Relaxed structures: LiNbO2

One point defect at a time was put into strained LiNbO2: Li interstitial; H interstitial. The perfect cell has 32 atoms. Its lattice was held, and the atoms relaxed.

A neutral Li interstitial in LiNbO2 (P63/mmc), under +1% of biaxial strain in the (0001) plane, 32-atom cell, relaxed in PBE (Quantum ESPRESSO):
{"group": "P3m1", "cell": {"a": 5.897, "c": 10.485}, "sites": [["Li", "1b", "1/3", "2/3", 0.0011], ["Li", "1b", "1/3", "2/3", 0.5004], ["Li", "1c", "2/3", "1/3", 0.0393], ["Li", "3d", 0.2717, 0.1358, 0.9932], ["Li", "3d", 0.3315, 0.1658, 0.502], ["Nb", "1a", 0, 0, 0.7472], ["Nb", "1c", "2/3", "1/3", 0.2634], ["Nb", "3d", 0.0005, 0.5003, 0.7489], ["Nb", "3d", 0.1666, 0.3332, 0.2535], ["O", "1a", 0, 0, 0.122], ["O", "1a", 0, 0, 0.3801], ["O", "1c", "2/3", "1/3", 0.623], ["O", "1c", "2/3", "1/3", 0.874], ["O", "3d", 0.0043, 0.5021, 0.3831], ["O", "3d", 0.1656, 0.3312, 0.8779], ["O", "3d", 0.167, 0.3341, 0.6229], ["O", "3d", 0.5048, 0.0096, 0.1244]]}

A neutral H interstitial in LiNbO2 (P63/mmc), under +1% of biaxial strain in the (0001) plane, 32-atom cell, relaxed in PBE (Quantum ESPRESSO):
{"group": "P3m1", "cell": {"a": 5.897, "c": 10.485}, "sites": [["H", "1b", "1/3", "2/3", 0.2481], ["Li", "1b", "1/3", "2/3", 0.498], ["Li", "1b", "1/3", "2/3", 0.9981], ["Li", "3d", 0.3358, 0.1679, 0.9955], ["Li", "3d", 0.3358, 0.1679, 0.5006], ["Nb", "1a", 0, 0, 0.7481], ["Nb", "1c", "2/3", "1/3", 0.2481], ["Nb", "3d", 0.0004, 0.5002, 0.7481], ["Nb", "3d", 0.1573, 0.3146, 0.2481], ["O", "1a", 0, 0, 0.1106], ["O", "1a", 0, 0, 0.3855], ["O", "1c", "2/3", "1/3", 0.6225], ["O", "1c", "2/3", "1/3", 0.8737], ["O", "3d", 0.1671, 0.3342, 0.6225], ["O", "3d", 0.1671, 0.3342, 0.8737], ["O", "3d", 0.5033, 0.0067, 0.122], ["O", "3d", 0.5033, 0.0067, 0.3742]]}
